Relaxed structures: Ni2SiO4

The amount of W in Ni2SiO4 was varied, by putting it in place of one Ni atom in cells of 28 and 14 atoms. In each cell the atoms and the lattice relaxed.

Ni2SiO4 (Fd-3m), spin-polarized, relaxed in BEEF-vdW (VASP):
{"group": "Fd-3m", "origin": 2, "cell": {"a": 8.151}, "sites": [["Ni", "16c", 0, 0, 0], ["O", "32e", 0.0067, 0.0067, 0.7433], ["Si", "8b", 0.125, 0.125, 0.625]]}

W substituting for Ni in Ni2SiO4 (Fd-3m), 12.5% W, spin-polarized, relaxed in r2SCAN (our DFT code):
{"group": "P2/m", "cell": {"a": 5.709, "b": 5.788, "c": 8.118, "beta": 90.79}, "sites": [["Ni", "1a", 0, 0, 0], ["Ni", "1f", 0, 0.5, 0.5], ["Ni", "1h", 0.5, 0.5, 0.5], ["Ni", "4o", 0.2468, 0.25, 0.7488], ["O", "2m", 0.0078, 0, 0.2559], ["O", "2m", 0.4765, 0, 0.26], ["O", "2n", 0.0147, 0.5, 0.2465], ["O", "2n", 0.4947, 0.5, 0.2493], ["O", "4o", 0.2479, 0.2359, 0.4938], ["O", "4o", 0.2535, 0.2712, 0.0136], ["Si", "2m", 0.2421, 0, 0.3789], ["Si", "2n", 0.2533, 0.5, 0.1346], ["W", "1d", 0.5, 0, 0]]}

W substituting for Ni in Ni2SiO4 (Fd-3m), 12.5% W, spin-polarized, relaxed in BEEF-vdW (VASP):
{"group": "P2/m", "cell": {"a": 5.778, "b": 5.844, "c": 8.281, "beta": 90.61}, "sites": [["Ni", "1a", 0, 0, 0], ["Ni", "1f", 0, 0.5, 0.5], ["Ni", "1h", 0.5, 0.5, 0.5], ["Ni", "4o", 0.2452, 0.2481, 0.7469], ["O", "2m", 0.0088, 0, 0.2544], ["O", "2m", 0.4731, 0, 0.2562], ["O", "2n", 0.0181, 0.5, 0.244], ["O", "2n", 0.4983, 0.5, 0.2507], ["O", "4o", 0.2478, 0.2336, 0.4909], ["O", "4o", 0.2632, 0.2704, 0.018], ["Si", "2m", 0.2412, 0, 0.3769], ["Si", "2n", 0.2587, 0.5, 0.1383], ["W", "1d", 0.5, 0, 0]]}

W substituting for Ni in Ni2SiO4 (Fd-3m), 12.5% W, spin-polarized, relaxed in r2SCAN+rVV10 (our DFT code):
{"group": "P2/m", "cell": {"a": 5.694, "b": 5.773, "c": 8.098, "beta": 90.84}, "sites": [["Ni", "1a", 0, 0, 0], ["Ni", "1f", 0, 0.5, 0.5], ["Ni", "1h", 0.5, 0.5, 0.5], ["Ni", "4o", 0.2472, 0.2499, 0.749], ["O", "2m", 0.0074, 0, 0.2556], ["O", "2m", 0.4768, 0, 0.2602], ["O", "2n", 0.014, 0.5, 0.2466], ["O", "2n", 0.4947, 0.5, 0.2492], ["O", "4o", 0.2479, 0.2364, 0.4941], ["O", "4o", 0.2527, 0.271, 0.0132], ["Si", "2m", 0.242, 0, 0.379], ["Si", "2n", 0.2527, 0.5, 0.1346], ["W", "1d", 0.5, 0, 0]]}

W substituting for Ni in Ni2SiO4 (Fd-3m), 12.5% W, spin-polarized, relaxed in HSE06 (our DFT code):
{"group": "P2/m", "cell": {"a": 5.649, "b": 5.883, "c": 8.087, "beta": 90.58}, "sites": [["Ni", "1b", 0, 0.5, 0], ["Ni", "1c", 0, 0, 0.5], ["Ni", "1e", 0.5, 0.5, 0], ["Ni", "4o", 0.2406, 0.25, 0.7486], ["O", "2m", 0.0135, 0, 0.2385], ["O", "2m", 0.4869, 0, 0.2386], ["O", "2n", 0.0152, 0.5, 0.2528], ["O", "2n", 0.4979, 0.5, 0.2478], ["O", "4o", 0.2491, 0.2348, 0.0041], ["O", "4o", 0.2645, 0.2783, 0.4879], ["Si", "2m", 0.2456, 0, 0.1179], ["Si", "2n", 0.2612, 0.5, 0.3678], ["W", "1g", 0.5, 0, 0.5]]}

W substituting for Ni in Ni2SiO4 (Fd-3m), 25% W, spin-polarized, relaxed in r2SCAN (our DFT code):
{"group": "R-3m", "cell": {"a": 5.87, "c": 13.896}, "sites": [["Ni", "9d", 0, 0.5, 0.5], ["O", "6c", 0, 0, 0.2495], ["O", "18h", 0.0291, 0.5145, 0.2573], ["Si", "6c", 0, 0, 0.3686], ["W", "3a", 0, 0, 0]]}

W substituting for Ni in Ni2SiO4 (Fd-3m), 25% W, spin-polarized, relaxed in PBEsol (our DFT code) (doubtful):
{"group": "R-3m", "cell": {"a": 5.858, "c": 13.757}, "sites": [["Ni", "9d", 0, 0.5, 0.5], ["O", "6c", 0, 0, 0.242], ["O", "18h", 0.0279, 0.514, 0.2634], ["Si", "6c", 0, 0, 0.3621], ["W", "3a", 0, 0, 0]]}

W substituting for Ni in Ni2SiO4 (Fd-3m), 25% W, spin-polarized, relaxed in BEEF-vdW (VASP):
{"group": "R-3m", "cell": {"a": 5.926, "c": 14.211}, "sites": [["Ni", "9e", 0, 0.5, 0], ["O", "6c", 0, 0, 0.2534], ["O", "18h", 0.0299, 0.515, 0.7628], ["Si", "6c", 0, 0, 0.1364], ["W", "3b", 0, 0, 0.5]]}

W substituting for Ni in Ni2SiO4 (Fd-3m), 25% W, spin-polarized, relaxed in r2SCAN+rVV10 (our DFT code):
{"group": "R-3m", "cell": {"a": 5.857, "c": 13.842}, "sites": [["Ni", "9e", 0, 0.5, 0], ["O", "6c", 0, 0, 0.2505], ["O", "18h", 0.0288, 0.5144, 0.7569], ["Si", "6c", 0, 0, 0.1312], ["W", "3b", 0, 0, 0.5]]}

W substituting for Ni in Ni2SiO4 (Fd-3m), 25% W, spin-polarized, relaxed in HSE06 (VASP):
{"group": "R-3m", "cell": {"a": 5.856, "c": 14.009}, "sites": [["Ni", "9e", 0, 0.5, 0], ["O", "6c", 0, 0, 0.2495], ["O", "18h", 0.0283, 0.5141, 0.7576], ["Si", "6c", 0, 0, 0.1317], ["W", "3b", 0, 0, 0.5]]}
